Crystal record: Ba3SrTa4Ir4 (I4mm)

Ba3SrTa4Ir4 was modelled from SrTaIr (P4/nmm) by replacing 75% of the Sr by Ba in an ordered pattern.

Structure relaxed by r2SCAN in the program VASP. Relaxed separately: PBEsol (Quantum ESPRESSO) and the machine-learned potential PET-MAD-S 1.6.

Computing times, on virtual CPUs of a shared Intel Xeon server
Method | k-points | One run
r2SCAN (VASP) | 6×6×6 | not given
r2SCAN (GPAW) | 6×6×6 | 9.5 min on 8 CPUs
PBEsol (Quantum ESPRESSO) | 6×6×6 | not given
r2SCAN-L (VASP) | 6×6×6 | not given
PET-MAD-S 1.6 | n/a | under 1 s on 1 CPU
One run is the wall time to compute the 12-atom cell from scratch, at fixed geometry with those k-points, plus any analysis of its bands, orbitals and charges, which differs between methods.

The density of states is a broadened average over interpolated bands, and can be 20% or more from the value at the Fermi level itself.

{"space_group": "I4mm (No. 107)", "abc_angstrom": [6.424, 6.424, 15.923], "angles": [90, 90, 90], "sites": [["Ba", "4b", 0, 0.5, 0.4247], ["Ba", "2a", 0, 0, 0.5736], ["Sr", "2a", 0, 0, 0.0857], ["Ta", "8c", 0.2505, 0.2505, 0.2489], ["Ir", "4b", 0, 0.5, 0.1726], ["Ir", "2a", 0, 0, 0.3237], ["Ir", "2a", 0, 0, 0.8267]]}

Property | Method and value
Formation energy (eV/atom) | r2SCAN gives −0.395, PBEsol gives −0.253, PET-MAD-S 1.6 gives −0.418
Volume per atom (Å³) | r2SCAN gives 27.38, PBEsol gives 25.92, PET-MAD-S 1.6 gives 28.10
Bulk modulus (GPa) | PET-MAD-S 1.6 gives 43
Density of states within 0.4 eV of E_F (states/eV per atom) | r2SCAN gives 0.82, PBEsol gives 0.86

It has no band gap in r2SCAN.

At 0 K, PET-MAD-S 1.6 finds no imaginary vibration in a supercell of 48 atoms.